Relaxed structures: NaYIn2I6

One point defect at a time was put into NaYIn2I6: In vacancy (site 1 of 2); I vacancy (site 1 of 2). The perfect cell has 30 atoms. Its lattice was held, and the atoms relaxed.

A neutral I vacancy (site 1 of 2) in NaYIn2I6 (R3), 30-atom cell, spin-polarized, relaxed in PBEsol (VASP):
29
Lattice="-4.1415 7.1733 0 4.1415 7.1733 0 0 0 -20.7408" pbc="T T T"
Na 0.013 14.304 -20.662
In 0.057 9.531 -19.882
I -0.806 2.378 -18.675
I -1.483 6.661 -18.678
I 2.529 5.126 -18.648
Y 0.042 4.699 -16.998
In -4.012 7.077 -16.504
I -2.332 4.523 -15.193
I 1.397 2.777 -15.086
I 1.183 6.77 -15.1
Na 0.092 9.385 -13.976
In 0.753 4.775 -12.441
I -1.775 7.392 -11.974
I 2.586 9.285 -11.911
In -0.554 10.401 -10.479
Y -0.046 0.162 -10.271
I 1.611 6.961 -8.652
I 1.112 2.209 -8.462
I -2.961 5.155 -8.547
Na -0.11 4.839 -7.06
In 3.946 7.148 -6.156
I 2.456 4.295 -5.002
I -0.985 7.186 -4.975
I 2.396 10.02 -5.036
Y -0.053 9.543 -3.376
In -0.042 4.772 -2.785
I 1.441 7.623 -1.579
I -2.384 9.295 -1.477
I 0.921 11.746 -1.541
